Sn2Cd3Se2Te3 (Imm2)

This crystal was modelled from Sn2Ge3Se2Te3 (Imm2; itself made from GeTe by substitution) by replacing Ge by Cd.

Structure relaxed by PBEsol in a DFT program. Relaxed separately: the machine-learned potential PET-OMAD-S and r2SCAN.

Computing times, on virtual CPUs of a shared AMD EPYC server
Method | k-points | One run
PBEsol | 8×8×8 | 1.9 min on 2 CPUs
r2SCAN | 8×8×8 | 98 s on 2 CPUs
HSE06 | 5×5×5 | 71 s on 8 CPUs
HSEsol | 5×5×5 | 74 s on 8 CPUs
PET-OMAD-S | n/a | under 1 s on 1 CPU
One run is the wall time to compute the 10-atom cell from scratch, at fixed geometry with those k-points, plus any analysis of its bands, orbitals and charges, which differs between methods.

The density of states is a broadened average over interpolated bands, and can be 20% or more from the value at the Fermi level itself.

The crystal is orthorhombic (Imm2). Its primitive cell in fractional coordinates:
a, b, c = 4.229, 5.968, 11.147 Å; α, β, γ = 105.53°, 100.93°, 90°
Cd 0.6022 0.6022 0.2045
Cd 0.2096 0.2096 0.4191
Cd 0.3945 0.3945 0.789
Se 0.1961 0.6961 0.3922
Se 0.7977 0.2977 0.5954
Sn 0.0025 0.0025 0.005
Sn 0.7893 0.7893 0.5786
Te 0.0001 0.5001 0.0002
Te 0.6101 0.1101 0.2202
Te 0.398 0.898 0.7959

At 0 K, PET-OMAD-S finds it unstable, with imaginary vibration at the zone centre (down to 30i cm⁻¹).

Property | Method and value
Formation energy (eV/atom) | PBEsol gives −0.342, PET-OMAD-S gives −0.344, r2SCAN gives −0.418
Volume per atom (Å³) | PBEsol gives 26.58, PET-OMAD-S gives 26.47, r2SCAN gives 27.59
Density of states at E_F (states/eV per atom) | PBEsol gives 0.19, r2SCAN gives 0.16

It has no band gap in PBEsol.